Crystal record: NbMo2WS8 (Imm2)

NbMo2WS8 was modelled from NbMo2ReS8 (Imm2; itself made from MoS2 by substitution) by replacing Re by W.

PBE+D3(BJ): plane-wave DFT (VASP), gave the structure

Computing times, on virtual CPUs of a shared server
Method | k-points | One run
PBE+D3(BJ) (VASP) | 10×10×10 | 6.8 min on 16 CPUs
r2SCAN+rVV10 (VASP) | 10×10×10 | 8.3 min on 16 CPUs
One run is the wall time to compute the 12-atom cell from scratch, at fixed geometry with those k-points, plus any analysis of its bands, orbitals and charges, which differs between methods.

The density of states is a broadened average over interpolated bands, and can be 20% or more from the value at the Fermi level itself. The orbitals' densities at the program's own Fermi level add up to more than the PBE+D3(BJ) density of states. Two such values in three are over 10% too low, and some by half. The formation energy's elemental references include the S8 molecule.

The crystal is orthorhombic (Imm2). Its primitive cell in POSCAR format:
NbMo2WS8
1.0
0 -3.1889 0
-5.5305 0 0
-2.7653 1.5945 -11.9467
S Nb Mo W
8 1 2 1
Direct
0.8148 0.5188 0.6296
0.4347 0.2362 0.8695
0.6852 0.6482 0.3704
0.5653 0.1057 0.1305
0.3148 0.0186 0.6296
0.9333 0.729 0.8666
0.1852 0.1484 0.3704
0.0667 0.5956 0.1334
0.5 0.8292 0
0.25 0.4167 0.5
0.75 0.9168 0.5
0 0.3368 0

Method | Formation energy (eV/atom) | Volume per atom (Å³) | Density of states within 0.4 eV of E_F (states/eV per atom)
PBE+D3(BJ) | −1.027 | 17.56 | 0.23

It has no band gap in PBE+D3(BJ), and the states at the Fermi level are mainly Nb d, W d and S p. Local-orbital optB88-vdW in the program CP2K disagrees on the volume per atom, giving 18.80 Å³.